Relaxed structures: SrInSn4

One point defect at a time was put into SrInSn4: Sr vacancy; In vacancy. The perfect cell has 24 atoms. Its lattice was held, and the atoms relaxed.

A neutral Sr vacancy in SrInSn4 (Immm), 24-atom cell, relaxed in r2SCAN:
{"group": "Fmmm", "cell": {"a": 9.154, "b": 14.349, "c": 21.527}, "sites": [["In", "8d", 0.25, 0, 0.25], ["In", "8h", 0, 0.2398, 0], ["Sn", "16m", 0, 0.1024, 0.1654], ["Sn", "16m", 0, 0.1032, 0.3338], ["Sn", "32p", 0.2485, 0.1459, 0.0815], ["Sr", "4b", 0, 0, 0.5], ["Sr", "8f", 0.25, 0.25, 0.25]]}

A neutral Sr vacancy in SrInSn4 (Immm), 24-atom cell, relaxed in PBEsol:
{"group": "Fmmm", "cell": {"a": 9.2, "b": 14.039, "c": 20.986}, "sites": [["In", "8d", 0.25, 0, 0.25], ["In", "8h", 0, 0.2428, 0], ["Sn", "16m", 0, 0.1055, 0.1682], ["Sn", "16m", 0, 0.1064, 0.3324], ["Sn", "32p", 0.2467, 0.1422, 0.0798], ["Sr", "4b", 0, 0, 0.5], ["Sr", "8f", 0.25, 0.25, 0.25]]}

A neutral In vacancy in SrInSn4 (Immm), 24-atom cell, relaxed in r2SCAN:
{"group": "Fmmm", "cell": {"a": 9.154, "b": 14.349, "c": 21.527}, "sites": [["In", "4a", 0, 0, 0], ["In", "8f", 0.25, 0.25, 0.25], ["Sn", "16m", 0, 0.1457, 0.1599], ["Sn", "16m", 0, 0.1488, 0.3363], ["Sn", "32p", 0.2468, 0.1015, 0.4206], ["Sr", "8d", 0.25, 0, 0.25], ["Sr", "8h", 0, 0.2484, 0.5]]}

A neutral In vacancy in SrInSn4 (Immm), 24-atom cell, relaxed in PBEsol:
{"group": "Fmmm", "cell": {"a": 9.2, "b": 14.039, "c": 20.986}, "sites": [["In", "4a", 0, 0, 0], ["In", "8f", 0.25, 0.25, 0.25], ["Sn", "16m", 0, 0.1427, 0.1629], ["Sn", "16m", 0, 0.1458, 0.3328], ["Sn", "32p", 0.2466, 0.1039, 0.4207], ["Sr", "8d", 0.25, 0, 0.25], ["Sr", "8h", 0, 0.2482, 0.5]]}
